Crystal record: WHfVO6 (P312)

WHfVO6 was built from WTi2O6 (P-31m) by replacing 50% of the Ti by Hf in an ordered pattern, then replacing Ti by V.

PBEsol: plane-wave DFT (our DFT code), gave the structure
PET-OMat-S: machine-learned potential, relaxed for itself
r2SCAN: meta-GGA DFT (our DFT code), relaxed for itself

Computing times, on virtual CPUs of a shared AMD EPYC server
Method | k-points | One run
PBEsol (our DFT code) | 7×7×7 | 61 s on 1 CPU
r2SCAN (our DFT code) | 7×7×7 | 49 s on 1 CPU
rMS-RPBEl (VASP) | 7×7×7 | not given
HISS (our DFT code) | 7×7×7 | 2.3 min on 8 CPUs
HSE06 (VASP) | 8×8×8 | not given
PET-OMat-S | n/a | under 1 s on 1 CPU
PBEsol+DMFT (w2dynamics) | 10×10×10 | not given
One run is the wall time to compute the 9-atom cell from scratch, at fixed geometry with those k-points, plus any analysis of its bands, orbitals and charges, which differs between methods. HSE06 (VASP) takes its exact exchange from every second k-point along each axis. DMFT's k-points and times are for primitive cells, which can have fewer atoms, and one run covers its bands and all the iterations of its loop.

Spin-orbit coupling is left out of the properties listed below, though the crystal holds W. Bulk WHfVO6 was computed with parallel spins. At its relaxed geometry under PBEsol, the lower of two antiparallel starts ends about 15 meV per magnetic atom lower, so the moment, gap and stability given are not the ground state's.

data_WHfVO6
_symmetry_space_group_name_H-M 'P312'
_symmetry_Int_Tables_number 149
_cell_length_a 5.036
_cell_length_b 5.036
_cell_length_c 4.457
_cell_angle_alpha 90
_cell_angle_beta 90
_cell_angle_gamma 120
loop_
_atom_site_label
_atom_site_fract_x
_atom_site_fract_y
_atom_site_fract_z
O1 0.3236 0.011 0.251
Hf1 0.3333 0.6667 0
V1 0.6667 0.3333 0
W1 0 0 0.5

Property | PBEsol | PET-OMat-S | r2SCAN
Band gap (eV) | 0.00 | n/a | 0.33
Formation energy (eV/atom) | −2.551 | n/a | −2.779
Spin moment per atom (μB) | 0.32 | n/a | 0.33
Volume per atom (Å³) | 10.88 | 11.56 | 11.06
Bulk modulus (GPa) | n/a | 209 | 231

It has no band gap in PBEsol, and the states at the Fermi level are mainly V d and W d. Dynamical mean-field theory (PBEsol+DMFT in w2dynamics; U = 5.8 eV and J = 0.64 eV on V d; a static U of 8 eV on O p) describes the paramagnet at 600 K. Such results depend on U and J, and a gap is typically 0.6 eV off. The paramagnet is an insulator, whose states are 78% V d just below the gap and 5% just above. It has a gap of about 1.6 eV and unscreened d moments of up to 2.8 μB.

At 0 K, PBEsol finds no imaginary vibration at the zone centre, though PET-OMat-S finds it unstable, with imaginary vibration in a supercell of 72 atoms (down to 128i cm⁻¹).